Relaxed structures: Hg2AsI

In Hg2AsI, one As atom in 7 was replaced by Ge or Te. All runs used one cell of 28 atoms, in which the atoms and the lattice relaxed.

Ge substituting for As in Hg2AsI (R3m), 1 in 7, relaxed in PBEsol (VASP):
{"group": "R3", "cell": {"a": 11.871, "c": 22.972}, "sites": [["As", "9b", 0.0474, 0.8093, 0.6058], ["As", "9b", 0.1401, 0.4288, 0.9388], ["Ge", "3a", 0, 0, 0.93], ["Hg", "3a", 0, 0, 0.0421], ["Hg", "3a", 0, 0, 0.6001], ["Hg", "9b", 0.0435, 0.8072, 0.2663], ["Hg", "9b", 0.0491, 0.8061, 0.7161], ["Hg", "9b", 0.1446, 0.4257, 0.049], ["Hg", "9b", 0.1456, 0.4313, 0.5975], ["I", "3a", 0, 0, 0.4502], ["I", "9b", 0.0496, 0.8042, 0.1194], ["I", "9b", 0.1413, 0.4282, 0.4497]]}

Te substituting for As in Hg2AsI (R3m), 1 in 7, relaxed in PBEsol (VASP):
{"group": "R3", "cell": {"a": 12.041, "c": 22.809}, "sites": [["As", "9b", 0.0478, 0.2342, 0.7289], ["As", "9b", 0.1407, 0.7078, 0.0622], ["Hg", "3a", 0, 0, 0.4018], ["Hg", "3a", 0, 0, 0.942], ["Hg", "9b", 0.0442, 0.2347, 0.6175], ["Hg", "9b", 0.0534, 0.2613, 0.0696], ["Hg", "9b", 0.1438, 0.7131, 0.9508], ["Hg", "9b", 0.1445, 0.7152, 0.4024], ["I", "3a", 0, 0, 0.5492], ["I", "9b", 0.0454, 0.2379, 0.2165], ["I", "9b", 0.1397, 0.7154, 0.5504], ["Te", "3a", 0, 0, 0.062]]}
